Relaxed structures: SrCuO2

A uniaxial stress strained SrCuO2 along [010]. Positive strain is tensile. Indices refer to the conventional cell of the ordered crystal (Cmcm). The atoms and the rest of the lattice relaxed, so that the only stress is the imposed one.

SrCuO2 (Cmcm), spin-polarized, relaxed in r2SCAN+rVV10:
{"group": "Cmcm", "cell": {"a": 3.378, "b": 11.274, "c": 5.588}, "sites": [["Cu", "4c", 0, 0.1208, 0.75], ["O", "4a", 0, 0, 0], ["O", "4c", 0, 0.2966, 0.25], ["Sr", "4c", 0, 0.3805, 0.75]]}

SrCuO2 (Cmcm), spin-polarized, relaxed in HISS:
{"group": "Cmcm", "cell": {"a": 3.443, "b": 11.047, "c": 5.772}, "sites": [["Cu", "4c", 0, 0.1265, 0.75], ["O", "4a", 0, 0, 0], ["O", "4c", 0, 0.3053, 0.25], ["Sr", "4c", 0, 0.3918, 0.75]]}

SrCuO2 (Cmcm), spin-polarized, relaxed in HSE06:
{"group": "Cmcm", "cell": {"a": 3.472, "b": 11.092, "c": 5.79}, "sites": [["Cu", "4c", 0, 0.1279, 0.75], ["O", "4a", 0, 0, 0], ["O", "4c", 0, 0.3068, 0.25], ["Sr", "4c", 0, 0.3939, 0.75]]}

SrCuO2 (Cmcm), -2% uniaxial strain along [010], spin-polarized, relaxed in r2SCAN:
{"group": "Cmcm", "cell": {"a": 3.423, "b": 11.072, "c": 5.666}, "sites": [["Cu", "4c", 0, 0.1216, 0.75], ["O", "4a", 0, 0, 0], ["O", "4c", 0, 0.2985, 0.25], ["Sr", "4c", 0, 0.3824, 0.75]]}

SrCuO2 (Cmcm), -2% uniaxial strain along [010], spin-polarized, relaxed in PBEsol (doubtful):
{"group": "Cmcm", "cell": {"a": 3.392, "b": 11.049, "c": 5.574}, "sites": [["Cu", "4c", 0, 0.1225, 0.75], ["O", "4a", 0, 0, 0], ["O", "4c", 0, 0.2968, 0.25], ["Sr", "4c", 0, 0.3821, 0.75]]}

SrCuO2 (Cmcm), -2% uniaxial strain along [010], spin-polarized, relaxed in r2SCAN+rVV10:
{"group": "Cmcm", "cell": {"a": 3.411, "b": 11.047, "c": 5.624}, "sites": [["Cu", "4c", 0, 0.122, 0.75], ["O", "4a", 0, 0, 0], ["O", "4c", 0, 0.2977, 0.25], ["Sr", "4c", 0, 0.3822, 0.75]]}

SrCuO2 (Cmcm), -2% uniaxial strain along [010], spin-polarized, relaxed in HISS:
{"group": "Cmcm", "cell": {"a": 3.457, "b": 10.825, "c": 5.813}, "sites": [["Cu", "4c", 0, 0.1267, 0.25], ["O", "4a", 0, 0, 0], ["O", "4c", 0, 0.3054, 0.75], ["Sr", "4c", 0, 0.3924, 0.25]]}

SrCuO2 (Cmcm), -2% uniaxial strain along [010], spin-polarized, relaxed in HSE06:
{"group": "Cmcm", "cell": {"a": 3.483, "b": 10.869, "c": 5.835}, "sites": [["Cu", "4c", 0, 0.1281, 0.25], ["O", "4a", 0, 0, 0], ["O", "4c", 0, 0.3065, 0.75], ["Sr", "4c", 0, 0.3942, 0.25]]}

SrCuO2 (Cmcm), -1% uniaxial strain along [010], spin-polarized, relaxed in r2SCAN:
{"group": "Cmcm", "cell": {"a": 3.408, "b": 11.185, "c": 5.646}, "sites": [["Cu", "4c", 0, 0.1211, 0.75], ["O", "4a", 0, 0, 0], ["O", "4c", 0, 0.2979, 0.25], ["Sr", "4c", 0, 0.3815, 0.75]]}

SrCuO2 (Cmcm), -1% uniaxial strain along [010], spin-polarized, relaxed in PBEsol (doubtful):
{"group": "Cmcm", "cell": {"a": 3.38, "b": 11.162, "c": 5.55}, "sites": [["Cu", "4c", 0, 0.1218, 0.75], ["O", "4a", 0, 0, 0], ["O", "4c", 0, 0.2964, 0.25], ["Sr", "4c", 0, 0.381, 0.75]]}

SrCuO2 (Cmcm), -1% uniaxial strain along [010], spin-polarized, relaxed in r2SCAN+rVV10:
{"group": "Cmcm", "cell": {"a": 3.395, "b": 11.159, "c": 5.605}, "sites": [["Cu", "4c", 0, 0.1215, 0.75], ["O", "4a", 0, 0, 0], ["O", "4c", 0, 0.2971, 0.25], ["Sr", "4c", 0, 0.3813, 0.75]]}

SrCuO2 (Cmcm), -1% uniaxial strain along [010], spin-polarized, relaxed in HISS:
{"group": "Cmcm", "cell": {"a": 3.45, "b": 10.935, "c": 5.792}, "sites": [["Cu", "4c", 0, 0.1266, 0.25], ["O", "4a", 0, 0, 0], ["O", "4c", 0, 0.3053, 0.75], ["Sr", "4c", 0, 0.3921, 0.25]]}

SrCuO2 (Cmcm), -1% uniaxial strain along [010], spin-polarized, relaxed in HSE06:
{"group": "Cmcm", "cell": {"a": 3.477, "b": 10.98, "c": 5.812}, "sites": [["Cu", "4c", 0, 0.128, 0.25], ["O", "4a", 0, 0, 0], ["O", "4c", 0, 0.3065, 0.75], ["Sr", "4c", 0, 0.394, 0.25]]}

SrCuO2 (Cmcm), +1% uniaxial strain along [010], spin-polarized, relaxed in r2SCAN:
{"group": "Cmcm", "cell": {"a": 3.376, "b": 11.411, "c": 5.612}, "sites": [["Cu", "4c", 0, 0.1199, 0.75], ["O", "4a", 0, 0, 0], ["O", "4c", 0, 0.297, 0.25], ["Sr", "4c", 0, 0.38, 0.75]]}

SrCuO2 (Cmcm), +1% uniaxial strain along [010], spin-polarized, relaxed in PBEsol (doubtful):
{"group": "Cmcm", "cell": {"a": 3.356, "b": 11.387, "c": 5.508}, "sites": [["Cu", "4c", 0, 0.1204, 0.75], ["O", "4a", 0, 0, 0], ["O", "4c", 0, 0.296, 0.25], ["Sr", "4c", 0, 0.379, 0.75]]}

SrCuO2 (Cmcm), +1% uniaxial strain along [010], spin-polarized, relaxed in r2SCAN+rVV10:
{"group": "Cmcm", "cell": {"a": 3.362, "b": 11.385, "c": 5.572}, "sites": [["Cu", "4c", 0, 0.1202, 0.75], ["O", "4a", 0, 0, 0], ["O", "4c", 0, 0.2962, 0.25], ["Sr", "4c", 0, 0.3797, 0.75]]}

SrCuO2 (Cmcm), +1% uniaxial strain along [010], spin-polarized, relaxed in HISS:
{"group": "Cmcm", "cell": {"a": 3.438, "b": 11.156, "c": 5.752}, "sites": [["Cu", "4c", 0, 0.1263, 0.75], ["O", "4a", 0, 0, 0], ["O", "4c", 0, 0.3056, 0.25], ["Sr", "4c", 0, 0.3917, 0.75]]}

SrCuO2 (Cmcm), +1% uniaxial strain along [010], spin-polarized, relaxed in HSE06:
{"group": "Cmcm", "cell": {"a": 3.468, "b": 11.201, "c": 5.769}, "sites": [["Cu", "4c", 0, 0.1279, 0.75], ["O", "4a", 0, 0, 0], ["O", "4c", 0, 0.307, 0.25], ["Sr", "4c", 0, 0.3939, 0.75]]}

SrCuO2 (Cmcm), +2% uniaxial strain along [010], spin-polarized, relaxed in r2SCAN:
{"group": "Cmcm", "cell": {"a": 3.362, "b": 11.524, "c": 5.596}, "sites": [["Cu", "4c", 0, 0.1193, 0.75], ["O", "4a", 0, 0, 0], ["O", "4c", 0, 0.2968, 0.25], ["Sr", "4c", 0, 0.3793, 0.75]]}

SrCuO2 (Cmcm), +2% uniaxial strain along [010], spin-polarized, relaxed in PBEsol (doubtful):
{"group": "Cmcm", "cell": {"a": 3.345, "b": 11.5, "c": 5.487}, "sites": [["Cu", "4c", 0, 0.1197, 0.75], ["O", "4a", 0, 0, 0], ["O", "4c", 0, 0.2959, 0.25], ["Sr", "4c", 0, 0.3781, 0.75]]}

SrCuO2 (Cmcm), +2% uniaxial strain along [010], spin-polarized, relaxed in r2SCAN+rVV10:
{"group": "Cmcm", "cell": {"a": 3.348, "b": 11.498, "c": 5.557}, "sites": [["Cu", "4c", 0, 0.1196, 0.75], ["O", "4a", 0, 0, 0], ["O", "4c", 0, 0.296, 0.25], ["Sr", "4c", 0, 0.3791, 0.75]]}

SrCuO2 (Cmcm), +2% uniaxial strain along [010], spin-polarized, relaxed in HISS:
{"group": "Cmcm", "cell": {"a": 3.433, "b": 11.267, "c": 5.732}, "sites": [["Cu", "4c", 0, 0.1261, 0.75], ["O", "4a", 0, 0, 0], ["O", "4c", 0, 0.3059, 0.25], ["Sr", "4c", 0, 0.3916, 0.75]]}

SrCuO2 (Cmcm), +2% uniaxial strain along [010], spin-polarized, relaxed in HSE06:
{"group": "Cmcm", "cell": {"a": 3.464, "b": 11.312, "c": 5.748}, "sites": [["Cu", "4c", 0, 0.1278, 0.75], ["O", "4a", 0, 0, 0], ["O", "4c", 0, 0.3074, 0.25], ["Sr", "4c", 0, 0.394, 0.75]]}

SrCuO2 (Cmcm), +2% uniaxial strain along [010], other dimensions held, spin-polarized, relaxed in r2SCAN:
{"group": "Cmcm", "cell": {"a": 3.392, "b": 11.524, "c": 5.629}, "sites": [["Cu", "4c", 0, 0.1194, 0.75], ["O", "4a", 0, 0, 0], ["O", "4c", 0, 0.2982, 0.25], ["Sr", "4c", 0, 0.3798, 0.75]]}

SrCuO2 (Cmcm), +2% uniaxial strain along [010], other dimensions held, spin-polarized, relaxed in PBEsol (doubtful):
{"group": "Cmcm", "cell": {"a": 3.368, "b": 11.5, "c": 5.529}, "sites": [["Cu", "4c", 0, 0.1198, 0.75], ["O", "4a", 0, 0, 0], ["O", "4c", 0, 0.297, 0.25], ["Sr", "4c", 0, 0.3788, 0.75]]}

SrCuO2 (Cmcm), +2% uniaxial strain along [010], other dimensions held, spin-polarized, relaxed in r2SCAN+rVV10:
{"group": "Cmcm", "cell": {"a": 3.378, "b": 11.498, "c": 5.588}, "sites": [["Cu", "4c", 0, 0.1197, 0.75], ["O", "4a", 0, 0, 0], ["O", "4c", 0, 0.2973, 0.25], ["Sr", "4c", 0, 0.3795, 0.75]]}

SrCuO2 (Cmcm), +2% uniaxial strain along [010], other dimensions held, spin-polarized, relaxed in HISS:
{"group": "Cmcm", "cell": {"a": 3.445, "b": 11.267, "c": 5.771}, "sites": [["Cu", "4c", 0, 0.1259, 0.75], ["O", "4a", 0, 0, 0], ["O", "4c", 0, 0.3067, 0.25], ["Sr", "4c", 0, 0.3923, 0.75]]}

SrCuO2 (Cmcm), +2% uniaxial strain along [010], other dimensions held, spin-polarized, relaxed in HSE06:
{"group": "Cmcm", "cell": {"a": 3.473, "b": 11.312, "c": 5.79}, "sites": [["Cu", "4c", 0, 0.1276, 0.75], ["O", "4a", 0, 0, 0], ["O", "4c", 0, 0.3083, 0.25], ["Sr", "4c", 0, 0.3947, 0.75]]}
